Relaxed structures: CaZrBi2

Films of CaZrBi2 with (11-20) faces were cut to different thicknesses. Each has the bulk's composition, and bare surfaces. Indices refer to the conventional cell of the ordered crystal (R-3m). On the cubic axes of the simpler crystal in which Ca and Zr aren't told apart, (11-20) is of the type {110}. The in-plane lattice was held at the bulk's, and all atoms relaxed.

The (11-20) surface of CaZrBi2 (R-3m), 4.3 Å film, relaxed in PBE (Quantum ESPRESSO):
8
Lattice="7.9423 0.0002 0 -2.3251 7.0703 0 0 0 15.1519" pbc="T T F"
Bi 1.644 1.51 6.18
Bi 3.973 5.561 6.18
Ca -1.163 3.535 6.657
Zr 3.971 0 7.249
Zr 2.809 3.535 7.903
Ca 0 0 8.495
Bi 5.135 2.026 8.972
Bi 0.482 5.045 8.972

The (11-20) surface of CaZrBi2 (R-3m), 6.5 Å film, relaxed in PBE (Quantum ESPRESSO):
12
Lattice="7.9423 0.0002 0 -2.3251 7.0703 0 0 0 17.3037" pbc="T T F"
Bi 1.847 1.921 6.218
Ca -1.163 3.535 6.246
Bi 3.77 5.149 6.218
Zr 3.971 0 7.16
Ca 0 0 8.652
Bi 5.483 2.036 8.652
Zr 2.809 3.535 8.652
Bi 0.134 5.034 8.652
Zr 3.971 0 10.144
Bi 1.847 1.921 11.086
Ca -1.163 3.535 11.057
Bi 3.77 5.149 11.086

The (11-20) surface of CaZrBi2 (R-3m), 8.6 Å film, relaxed in PBE (Quantum ESPRESSO):
16
Lattice="7.9423 0.0002 0 -2.3251 7.0703 0 0 0 19.4556" pbc="T T F"
Bi 1.775 1.72 6.176
Bi 3.842 5.351 6.176
Ca -1.163 3.535 6.616
Zr 3.971 0 7.061
Ca 0 0 8.341
Zr 2.809 3.535 8.347
Bi 5.279 1.813 8.863
Bi 0.338 5.258 8.863
Bi 1.5 1.723 10.592
Bi 4.117 5.348 10.592
Zr 3.971 0 11.108
Ca -1.163 3.535 11.114
Zr 2.809 3.535 12.394
Ca 0 0 12.839
Bi 5.004 1.816 13.279
Bi 0.613 5.255 13.279
